Trigonal In2Ga4N3As3 from first principles

The starting structure is that of GaN (P6_3mc), with 1/2 of the N replaced by As and 1/3 of the Ga replaced by In in one ordered arrangement.

Structure relaxed by PBE in the program Quantum ESPRESSO. Relaxed separately: the machine-learned potential MACE-MPA-0.

Computing times, on virtual CPUs of a shared server
Method | k-points | One run
PBE (Quantum ESPRESSO) | 9×9×2 | 6.9 min on 8 CPUs
MACE-MPA-0 | n/a | under 1 s on 1 CPU
One run is the wall time to compute the 12-atom cell from scratch, at fixed geometry with those k-points, plus any analysis of its bands, orbitals and charges, which differs between methods.

The density of states is a broadened average over interpolated bands, and can be 20% or more from the value at the Fermi level itself.

Formation energy (eV/atom): PBE gives 0.025, MACE-MPA-0 gives −0.057
Bulk modulus (GPa): MACE-MPA-0 gives 80
Density of states within 0.4 eV of E_F (states/eV per atom): PBE gives 0.14

At 0 K, MACE-MPA-0 finds no imaginary vibration in a supercell of 48 atoms. In PBE it is unstable against its elements.

The crystal is trigonal (P3m1). Its primitive cell in POSCAR format:
In2Ga4N3As3
1.0
3.7398 0 0
-1.8699 3.2388 0
0 0 18.7379
N Ga As In
3 4 3 2
Direct
0.6667 0.3333 0.4514
0 0 0.9476
0.6667 0.3333 0.8174
0 0 0.1596
0.6667 0.3333 0.346
0 0 0.8437
0.6667 0.3333 0.9728
0 0 0.2912
0.6667 0.3333 0.1066
0 0 0.6279
0 0 0.4844
0.6667 0.3333 0.7014